Relaxed structures: Al2Te2ClI

In Al2Te2ClI, one Al atom in 12 (next to 1 Cl) was replaced by Si, Ti or Hg. All runs used one cell of 36 atoms, in which the atoms and the lattice relaxed.

Al2Te2ClI (Cm), relaxed in r2SCAN+D3(BJ)-ATM:
{"group": "Cm", "cell": {"a": 15.844, "b": 4.09, "c": 6.498, "beta": 91.9}, "sites": [["Al", "2a", 0.0072, 0, 0.0254], ["Al", "2a", 0.3462, 0, 0.105], ["Cl", "2a", 0.1038, 0, 0.8101], ["I", "2a", 0.2303, 0, 0.3536], ["Te", "2a", 0.0006, 0.5, 0.2853], ["Te", "2a", 0.3529, 0.5, 0.8446]]}

Si substituting for Al (next to 1 Cl) in Al2Te2ClI (Cm), 1 in 12, relaxed in r2SCAN+D3(BJ):
36
Lattice="7.427 -6.2168 6.6955 -7.427 -6.2168 -6.6955 8.356 -6.2168 -6.0933" pbc="T T T"
Si 0.959 -12.434 -12.459
Cl 2.229 -12.434 -7.558
Te -1.748 -8.291 -7.495
Cl 2.231 -8.28 -7.547
Te 6.041 -14.468 -7.205
Te 6.041 -10.399 -7.205
Al 0.6 -12.434 -6.221
Al 0.599 -8.286 -6.213
Al 8.402 -14.432 -5.966
Al 8.402 -10.435 -5.966
Al -1.985 -10.366 -5.835
Al -1.986 -6.217 -5.834
Al 5.899 -16.505 -5.531
Al 5.834 -12.434 -5.508
Al 5.899 -8.362 -5.531
Te 0.365 -10.362 -4.56
Te 0.359 -6.217 -4.551
Te 8.274 -16.459 -4.296
Te 8.274 -8.408 -4.296
I -3.973 -6.217 -4.336
Te 8.187 -12.434 -4.243
I 3.957 -8.292 -3.976
I 3.957 -4.142 -3.976
I 3.89 -12.434 -3.94
Cl 1.68 -8.209 -1.207
Cl 1.68 -4.225 -1.207
Cl 1.576 -12.434 -1.044
Cl 9.658 -10.37 -0.852
Te 5.679 -10.359 -0.8
Te 5.679 -6.217 -0.805
Te 13.593 -12.434 -0.428
Al 8.026 -10.365 0.483
Al 5.442 -8.285 0.861
Te 7.792 -8.288 2.136
I 3.483 -8.272 2.391
I 3.483 -4.161 2.391

Si substituting for Al (next to 1 Cl) in Al2Te2ClI (Cm), 1 in 12, relaxed in rVV10:
36
Lattice="7.438 -6.274 6.5168 -7.438 -6.274 -6.5168 8.4179 -6.274 -5.9855" pbc="T T T"
Si 1.048 -12.548 -12.184
Cl 2.276 -12.548 -7.421
Te -1.728 -8.369 -7.396
Cl 2.278 -8.357 -7.409
Te 6.132 -14.603 -7.147
Te 6.132 -10.493 -7.147
Al 0.634 -12.548 -6.057
Al 0.631 -8.363 -6.05
Al 8.5 -14.568 -5.833
Al 8.5 -10.528 -5.833
Al -1.998 -10.461 -5.707
Al -2.002 -6.274 -5.711
Al 5.943 -16.671 -5.455
Al 5.943 -8.425 -5.455
Al 5.876 -12.548 -5.424
Te 0.368 -10.457 -4.369
Te 0.359 -6.274 -4.362
I -4.031 -6.274 -4.205
Te 8.327 -16.614 -4.137
Te 8.24 -12.548 -4.084
Te 8.327 -8.482 -4.137
I 3.882 -12.548 -3.858
I 3.953 -8.365 -3.9
I 3.953 -4.183 -3.9
Cl 1.744 -8.285 -1.188
Cl 1.744 -4.263 -1.188
Cl 1.639 -12.548 -1.087
Te 5.71 -10.453 -0.879
Cl 9.716 -10.465 -0.892
Te 5.711 -6.274 -0.882
Te 13.674 -12.548 -0.576
Al 8.069 -10.459 0.467
Al 5.44 -8.361 0.81
Te 7.806 -8.365 2.148
I 3.447 -8.343 2.357
I 3.447 -4.205 2.357

Si substituting for Al (next to 1 Cl) in Al2Te2ClI (Cm), 1 in 12, relaxed in r2SCAN+D3(BJ)-ATM:
36
Lattice="7.4431 -6.2251 6.7361 -7.4431 -6.2251 -6.7361 8.3711 -6.2251 -6.1269" pbc="T T T"
Si 0.949 -12.45 -12.534
Cl 2.229 -12.45 -7.599
Cl 2.232 -8.29 -7.587
Te -1.753 -8.302 -7.526
Te 6.045 -14.487 -7.232
Te 6.045 -10.414 -7.232
Al 0.599 -12.45 -6.262
Al 0.6 -8.296 -6.253
Al 8.414 -14.451 -6.005
Al 8.414 -10.449 -6.005
Al -1.988 -10.379 -5.865
Al -1.988 -6.225 -5.865
Al 5.907 -16.526 -5.559
Al 5.907 -8.374 -5.559
Al 5.845 -12.45 -5.535
Te 0.37 -10.376 -4.601
Te 0.363 -6.225 -4.591
I -3.973 -6.225 -4.363
Te 8.29 -16.481 -4.336
Te 8.206 -12.45 -4.283
Te 8.29 -8.419 -4.336
I 3.906 -12.45 -3.961
I 3.971 -8.304 -3.995
I 3.971 -4.146 -3.995
Cl 1.674 -8.22 -1.216
Cl 1.674 -4.23 -1.216
Cl 1.568 -12.45 -1.044
Cl 9.675 -10.386 -0.851
Te 5.69 -10.374 -0.79
Te 5.688 -6.225 -0.794
Te 13.611 -12.45 -0.414
Al 8.043 -10.379 0.483
Al 5.455 -8.296 0.871
Te 7.813 -8.299 2.135
I 3.499 -8.285 2.405
I 3.499 -4.165 2.405

Ti substituting for Al (next to 1 Cl) in Al2Te2ClI (Cm), 1 in 12, spin-polarized, relaxed in r2SCAN+D3(BJ):
36
Lattice="7.2856 -6.1462 6.7099 -7.2856 -6.1462 -6.7099 8.304 -6.1462 -6.2313" pbc="T T T"
Cl 2.183 -12.292 -7.703
Cl 2.144 -8.086 -7.654
Te -1.827 -8.231 -7.591
Te 6.139 -14.354 -7.331
Te 6.139 -10.23 -7.331
Al 0.574 -12.292 -6.34
Al 0.53 -8.178 -6.309
Ti -6.724 -6.146 -6.269
Al 8.461 -14.355 -6.012
Al 8.461 -10.23 -6.012
Al -2.091 -6.146 -5.993
Al -2 -10.251 -5.859
Al 5.92 -12.292 -5.678
Al 5.911 -16.41 -5.631
Al 5.911 -8.175 -5.631
Te 0.387 -10.246 -4.656
Te 0.189 -6.146 -4.609
I -4.171 -6.146 -4.527
Te 8.253 -12.292 -4.376
Te 8.135 -16.266 -4.209
Te 8.135 -8.319 -4.209
I 3.885 -8.17 -4.168
I 3.885 -4.122 -4.168
I 3.962 -12.292 -4.149
Cl 1.853 -12.292 -1.359
Cl 1.798 -8.29 -1.112
Cl 1.798 -4.002 -1.112
Cl 9.43 -10.352 -0.944
Te 5.458 -10.208 -0.881
Te 5.469 -6.146 -0.84
Te 13.669 -12.292 -0.52
Al 7.816 -10.26 0.401
Al 5.285 -8.187 0.851
Te 7.673 -8.193 2.053
I 3.423 -8.201 2.495
I 3.423 -4.092 2.495

Ti substituting for Al (next to 1 Cl) in Al2Te2ClI (Cm), 1 in 12, spin-polarized, relaxed in rVV10:
36
Lattice="7.3034 -6.2069 6.552 -7.3034 -6.2069 -6.552 8.3713 -6.2069 -6.1357" pbc="T T T"
Cl 2.254 -12.414 -7.56
Te -1.795 -8.306 -7.488
Cl 2.208 -8.16 -7.528
Te 6.205 -14.497 -7.298
Te 6.205 -10.331 -7.298
Al 0.621 -12.414 -6.184
Al 0.582 -8.258 -6.155
Ti -6.75 -6.207 -6.103
Al 8.547 -14.498 -5.933
Al 8.547 -10.329 -5.933
Al -2.082 -6.207 -5.853
Al -2.005 -10.353 -5.74
Al 5.936 -16.572 -5.568
Al 5.959 -12.414 -5.619
Al 5.936 -8.255 -5.568
Te 0.4 -10.346 -4.475
I -4.181 -6.207 -4.35
Te 0.222 -6.207 -4.427
Te 8.313 -12.414 -4.271
Te 8.182 -16.431 -4.103
I 3.973 -12.414 -4.067
Te 8.182 -8.396 -4.103
I 3.884 -8.252 -4.075
I 3.884 -4.162 -4.075
Cl 1.871 -12.414 -1.355
Cl 1.836 -8.383 -1.144
Cl 1.836 -4.031 -1.144
Cl 9.511 -10.46 -0.976
Te 5.508 -10.315 -0.936
Te 5.523 -6.207 -0.908
Te 13.75 -12.414 -0.635
Al 7.886 -10.363 0.397
Al 5.299 -8.267 0.812
Te 7.703 -8.274 2.077
I 3.383 -8.272 2.452
I 3.383 -4.142 2.452

Ti substituting for Al (next to 1 Cl) in Al2Te2ClI (Cm), 1 in 12, spin-polarized, relaxed in r2SCAN+D3(BJ)-ATM:
36
Lattice="7.3001 -6.1546 6.7549 -7.3001 -6.1546 -6.7549 8.3166 -6.1546 -6.2688" pbc="T T T"
Cl 2.179 -12.309 -7.753
Cl 2.142 -8.097 -7.702
Te -1.836 -8.244 -7.63
Te 6.144 -14.374 -7.358
Te 6.144 -10.245 -7.358
Al 0.572 -12.309 -6.389
Al 0.527 -8.19 -6.357
Ti -6.737 -6.155 -6.314
Al 8.472 -14.374 -6.049
Al 8.472 -10.244 -6.049
Al -2.097 -6.155 -6.035
Al -2.004 -10.265 -5.895
Al 5.922 -16.432 -5.658
Al 5.929 -12.309 -5.704
Al 5.922 -8.186 -5.658
Te 0.39 -10.26 -4.705
Te 0.187 -6.155 -4.658
I -4.179 -6.155 -4.569
Te 8.268 -12.309 -4.413
Te 8.153 -16.287 -4.247
I 3.973 -12.309 -4.17
Te 8.153 -8.331 -4.247
I 3.897 -8.181 -4.193
I 3.897 -4.128 -4.193
Cl 1.85 -12.309 -1.362
Cl 1.795 -8.301 -1.112
Cl 1.795 -4.009 -1.112
Cl 9.442 -10.366 -0.947
Te 5.464 -10.22 -0.875
Te 5.474 -6.155 -0.83
Te 13.69 -12.309 -0.502
Al 7.827 -10.274 0.397
Al 5.296 -8.199 0.86
Te 7.69 -8.204 2.049
I 3.439 -8.214 2.512
I 3.439 -4.096 2.512

Hg substituting for Al (next to 1 Cl) in Al2Te2ClI (Cm), 1 in 12, spin-polarized, relaxed in r2SCAN+D3(BJ):
36
Lattice="7.4425 -6.1674 6.6 -7.4425 -6.1674 -6.6 8.4769 -6.1674 -6.121" pbc="T T T"
Cl 2.088 -12.335 -7.598
Cl 2.078 -8.193 -7.586
Te -1.91 -8.249 -7.414
Te 6.347 -14.389 -7.294
Te 6.347 -10.28 -7.294
Al 0.51 -12.335 -6.203
Al 0.484 -8.23 -6.21
Hg -6.603 -6.167 -6.013
Al 8.642 -14.404 -5.917
Al 8.642 -10.265 -5.917
Al -2.086 -6.167 -5.79
Al -2.045 -10.282 -5.7
Al 5.989 -16.422 -5.614
Al 6.096 -12.335 -5.631
Al 5.989 -8.247 -5.614
Te 0.355 -10.28 -4.52
Te 0.277 -6.167 -4.535
Te 8.406 -12.335 -4.291
Te 8.208 -16.327 -4.172
I 4.098 -12.335 -4.167
Te 8.208 -8.343 -4.172
I 3.962 -8.224 -4.164
I -3.993 -6.167 -4.153
Cl 2.114 -12.335 -1.446
Cl 1.845 -8.307 -1.074
Cl 1.845 -4.027 -1.074
Cl 9.521 -10.309 -0.986
Te 5.532 -10.253 -0.814
Te 5.547 -6.167 -0.783
Te 13.812 -12.335 -0.637
Al 7.927 -10.272 0.39
Al 5.398 -8.22 0.9
Te 7.798 -8.222 2.08
I 11.404 -10.278 2.436
I 3.496 -8.202 2.526
I 3.496 -4.133 2.526

Hg substituting for Al (next to 1 Cl) in Al2Te2ClI (Cm), 1 in 12, spin-polarized, relaxed in rVV10 (doubtful):
36
Lattice="7.4 -6.1356 6.5578 -7.4 -6.1356 -6.5578 8.4875 -6.1356 -6.1484" pbc="T T T"
Cl 2.223 -12.271 -7.583
Te -1.767 -8.184 -7.479
Cl 2.268 -8.156 -7.532
Te 6.295 -14.364 -7.322
Te 6.295 -10.178 -7.322
Hg -7.002 -6.136 -6.368
Al 0.615 -12.271 -6.178
Al 0.62 -8.179 -6.175
Al 8.636 -14.365 -5.966
Al 8.636 -10.177 -5.966
Al -2.044 -6.136 -5.77
Al 6.04 -12.271 -5.651
Al -2.002 -10.22 -5.744
Al 5.976 -16.39 -5.524
Al 5.976 -8.152 -5.524
Te 0.35 -6.136 -4.454
Te 0.388 -10.23 -4.448
Te 8.372 -12.271 -4.268
I -3.991 -6.136 -4.153
Te 8.268 -16.242 -4.101
I 4.031 -12.271 -4.144
Te 8.268 -8.3 -4.101
I 3.931 -8.206 -4.019
I 3.931 -4.066 -4.019
Cl 2.267 -12.271 -1.397
Cl 1.812 -8.25 -1.152
Cl 1.812 -4.021 -1.152
Cl 9.668 -10.251 -0.975
Te 5.633 -10.223 -0.922
Te 5.615 -6.136 -0.908
Te 13.537 -12.271 -0.709
Al 8.02 -10.227 0.382
Al 5.398 -8.187 0.814
Te 7.788 -8.177 2.11
I 3.412 -8.186 2.389
I 3.412 -4.086 2.389

Hg substituting for Al (next to 1 Cl) in Al2Te2ClI (Cm), 1 in 12, spin-polarized, relaxed in r2SCAN+D3(BJ)-ATM:
36
Lattice="7.4619 -6.1759 6.6404 -7.4619 -6.1759 -6.6404 8.4953 -6.1759 -6.1543" pbc="T T T"
Cl 2.081 -12.352 -7.641
Cl 2.069 -8.206 -7.631
Te -1.924 -8.261 -7.442
Te 6.358 -14.408 -7.321
Te 6.358 -10.296 -7.321
Al 0.477 -8.241 -6.252
Hg -6.612 -6.176 -6.056
Al 8.66 -14.422 -5.953
Al 8.66 -10.281 -5.953
Al -2.094 -6.176 -5.82
Al 6.11 -12.352 -5.655
Al -2.052 -10.296 -5.728
Al 6.008 -16.445 -5.642
Al 6.008 -8.259 -5.642
Te 0.355 -10.294 -4.561
Te 0.276 -6.176 -4.577
Te 8.427 -12.352 -4.326
Te 8.234 -16.35 -4.21
I 4.113 -12.352 -4.188
Te 8.234 -8.353 -4.21
I 3.98 -8.235 -4.193
I -4.001 -6.176 -4.181
Cl 2.124 -12.352 -1.448
Cl 1.844 -8.315 -1.077
Cl 1.844 -4.037 -1.077
Cl 9.531 -10.322 -0.99
Te 5.538 -10.267 -0.802
Te 5.553 -6.176 -0.771
Te 13.85 -12.352 -0.623
Al 7.939 -10.286 0.388
Al 7.965 -6.176 0.397
Al 5.409 -8.232 0.912
Te 7.816 -8.234 2.079
I 11.441 -10.292 2.448
I 3.512 -8.215 2.543
I 3.512 -4.137 2.543
